Monoclinic WSi3O8 from first principles

WSi3O8 was modelled from TeSi3O8 (C2; itself made from SiO2 by substitution) by replacing Te by W.

How was it computed?
Structure relaxed by PBEsol in the program VASP. Also run on that structure: the hybrid HSE06@PBE (GPAW). Relaxed separately: the machine-learned potential MACE-MPA-0.

Computing times, on virtual CPUs of a shared server
Method | k-points | One run
PBEsol (VASP) | 5×5×3 | not given
r2SCAN (GPAW) | 5×5×3 | 6.5 min on 6 CPUs
HSE06@PBE (GPAW) | 3×3×2 | 2.4 min on 4 CPUs
MACE-MPA-0 | n/a | 1.3 s on 1 CPU
One run is the wall time to compute the 12-atom cell from scratch, at fixed geometry with those k-points, plus any analysis of its bands, orbitals and charges, which differs between methods.

The HSE06@PBE k-mesh misses a band edge, which was reached by a step of 0.08 eV along the PBEsol bands. Spin-orbit coupling is left out of the properties listed below, though the crystal holds W.

Where are the atoms?
The crystal is monoclinic (C2). Its primitive cell in fractional coordinates:
a, b, c = 5.035, 5.035, 7.983 Å; α, β, γ = 88.96°, 88.96°, 76.57°
O 0.9216 0.7734 0.0714
O 0.013 0.3307 0.6494
O 0.6693 0.987 0.3506
O 0.3045 0.5629 0.8477
O 0.2266 0.0784 0.9286
O 0.4371 0.6955 0.1523
O 0.5562 0.133 0.6724
O 0.867 0.4438 0.3276
Si 0.7255 0.7249 0.2262
Si 0.2237 0.7763 0
Si 0.2751 0.2745 0.7738
W 0.7804 0.2196 0.5

Si has 4 O at 1.62 to 1.64 Å; W has 4 O at 1.87 Å.

What is known of its stability?
At 0 K, MACE-MPA-0 finds no imaginary vibration in a supercell of 48 atoms.

What does the calculation predict?
Property | Method and value
Band gap (eV) | PBEsol gives 1.21, HSE06@PBE gives 2.66
Formation energy (eV/atom) | PBEsol gives −2.471
Volume per atom (Å³) | PBEsol gives 16.40, MACE-MPA-0 gives 17.43
Bulk modulus (GPa) | MACE-MPA-0 gives 14

In PBEsol the gap is indirect; the valence edge is mainly W d; the conduction edge is mainly W d.